Hexagonal TaAsI from first principles

The starting structure is that of NbSe2 (P6_3/mmc), with Nb replaced by Ta and Se replaced by equal parts of As and I in one ordered arrangement.

Method
We optimised the atoms and lattice with plane-wave PBE+D3(BJ) in VASP, keeping the symmetry. We then ran r2SCAN (GPAW) on the result. For comparison we relaxed it with LDA (GPAW).

Computing times, on virtual CPUs of a shared server
Method | k-points | One run
PBE+D3(BJ) (VASP) | 11×11×3 | not given
LDA (GPAW) | 11×11×3 | 51 s on 2 CPUs
r2SCAN (GPAW) | 11×11×3 | 2.3 min on 2 CPUs
One run is the wall time to compute the 6-atom cell from scratch, at fixed geometry with those k-points, plus any analysis of its bands, orbitals and charges, which differs between methods.

A machine-learned potential finds that this structure, once disturbed, distorts and gains at least 23 meV per atom. The density of states is a broadened average over interpolated bands, and can be 20% or more from the value at the Fermi level itself. The formation energy's elemental references include the I2 molecule.

Properties
Method | Formation energy (eV/atom) | Volume per atom (Å³) | Density of states at E_F (states/eV per atom)
PBE+D3(BJ) | −0.140 | 22.38 | 0.52
r2SCAN | n/a | n/a | 0.42
LDA | −0.213 | 21.93 | 0.56

It has no band gap in PBE+D3(BJ), and the states at the Fermi level are mainly Ta d and As p.

Stability
At 0 K, local-orbital LDA in the program SIESTA finds no imaginary vibration at the zone centre.

Structure
data_TaAsI
_symmetry_space_group_name_H-M 'P-6m2'
_symmetry_Int_Tables_number 187
_cell_length_a 3.538
_cell_length_b 3.538
_cell_length_c 12.387
_cell_angle_alpha 90
_cell_angle_beta 90
_cell_angle_gamma 120
loop_
_atom_site_label
_atom_site_fract_x
_atom_site_fract_y
_atom_site_fract_z
As1 0 0 0.1313
I1 0.3333 0.6667 0.3442
Ta1 0.6667 0.3333 0.5
Ta2 0.6667 0.3333 0